Relaxed structures: Bi7Br3

Hydrostatic pressure was applied to Bi7Br3. The atoms and the lattice relaxed at each pressure.

Bi7Br3 (C2/m), unstable to distortion according to a learned potential, relaxed in PBEsol:
{"group": "C2/m", "cell": {"a": 17.985, "b": 4.983, "c": 7.487, "beta": 101.55}, "sites": [["Bi", "2a", 0, 0, 0], ["Bi", "4i", 0.0824, 0, 0.653], ["Bi", "4i", 0.1041, 0.5, 0.1826], ["Bi", "4i", 0.1992, 0, 0.3981], ["Br", "2d", 0, 0.5, 0.5], ["Br", "4i", 0.1763, 0.5, 0.8744]]}

Bi7Br3 (C2/m), at 1 GPa, relaxed in PBEsol:
{"group": "C2/m", "cell": {"a": 17.739, "b": 4.984, "c": 7.404, "beta": 102.19}, "sites": [["Bi", "2a", 0, 0, 0], ["Bi", "4i", 0.0835, 0, 0.6546], ["Bi", "4i", 0.1037, 0.5, 0.1847], ["Bi", "4i", 0.2001, 0, 0.3966], ["Br", "2d", 0, 0.5, 0.5], ["Br", "4i", 0.1782, 0.5, 0.877]]}

Bi7Br3 (C2/m), at 2 GPa, relaxed in PBEsol:
{"group": "C2/m", "cell": {"a": 17.555, "b": 4.988, "c": 7.319, "beta": 103.05}, "sites": [["Bi", "2a", 0, 0, 0], ["Bi", "4i", 0.0848, 0, 0.6564], ["Bi", "4i", 0.1032, 0.5, 0.1867], ["Bi", "4i", 0.2007, 0, 0.3955], ["Br", "2d", 0, 0.5, 0.5], ["Br", "4i", 0.1798, 0.5, 0.8799]]}

Bi7Br3 (C2/m), at 3 GPa, relaxed in PBEsol:
{"group": "C2/m", "cell": {"a": 15.373, "b": 5.762, "c": 7.127, "beta": 111.07}, "sites": [["Bi", "2a", 0, 0, 0], ["Bi", "4i", 0.0932, 0, 0.6718], ["Bi", "4i", 0.1021, 0.5, 0.2038], ["Bi", "4i", 0.2024, 0, 0.3854], ["Br", "2d", 0, 0.5, 0.5], ["Br", "4i", 0.1914, 0.5, 0.9252]]}
